Relaxed structures: PdNiSi4

One point defect at a time was put into PdNiSi4: Ni-on-Si antisite (next to 1 Ni, 3 Pd and 6 Si); Pd vacancy; Si-on-Pd antisite. The perfect cell has 24 atoms. Its lattice was held, and the atoms relaxed.

A neutral Ni-on-Si antisite (next to 1 Ni, 3 Pd and 6 Si) in PdNiSi4 (R-3m), 24-atom cell, relaxed in PBEsol (VASP):
{"group": "R3m", "cell": {"a": 7.876, "c": 19.415}, "sites": [["Ni", "3a", 0, 0, 0.1036], ["Ni", "3a", 0, 0, 0.9829], ["Ni", "9b", 0.0017, 0.5009, 0.0028], ["Pd", "3a", 0, 0, 0.5076], ["Pd", "9b", 0.1689, 0.3377, 0.8342], ["Si", "3a", 0, 0, 0.3757], ["Si", "3a", 0, 0, 0.6358], ["Si", "3a", 0, 0, 0.8698], ["Si", "9b", 0.0022, 0.5011, 0.1218], ["Si", "9b", 0.0074, 0.5037, 0.8819], ["Si", "9b", 0.1686, 0.3373, 0.9611], ["Si", "9b", 0.1784, 0.3567, 0.7063]]}

A neutral Pd vacancy in PdNiSi4 (R-3m), 24-atom cell, relaxed in PBEsol (VASP):
23
Lattice="-3.9381 6.821 0 -3.9381 -6.821 0 3.9381 -2.2737 6.4717" pbc="T T T"
Pd -1.877 -3.164 0.012
Pd -4.218 0.032 0.019
Pd -2.01 3.457 0.016
Si -3.907 -4.669 0.713
Si -1.94 -0.893 0.884
Si -3.976 2.291 0.938
Si -6.114 -1.114 1.036
Si 0.028 -0.12 2.44
Si -1.961 -3.424 2.484
Si -3.97 -0.038 2.518
Si -1.954 3.393 2.519
Ni -3.921 -4.687 3.039
Ni -1.98 -1.142 3.251
Ni -3.93 2.236 3.251
Ni 2.061 -1.233 3.464
Si -1.982 -5.718 3.984
Si -0.013 -2.299 4.018
Si -1.941 1.134 3.985
Si -3.868 -2.369 4.063
Si 0.063 2.453 5.467
Si -0.016 -4.518 5.565
Si -2.215 -1.051 5.619
Si 2.038 -1.236 5.79

A neutral Si-on-Pd antisite in PdNiSi4 (R-3m), 24-atom cell, relaxed in PBEsol (VASP):
{"group": "R-3m", "cell": {"a": 7.876, "c": 19.415}, "sites": [["Ni", "3b", 0, 0, 0.5], ["Ni", "9d", 0, 0.5, 0.5], ["Pd", "9e", 0, 0.5, 0], ["Si", "3a", 0, 0, 0], ["Si", "6c", 0, 0, 0.1304], ["Si", "6c", 0, 0, 0.3809], ["Si", "18h", 0.0002, 0.5001, 0.6189], ["Si", "18h", 0.0003, 0.5001, 0.129]]}
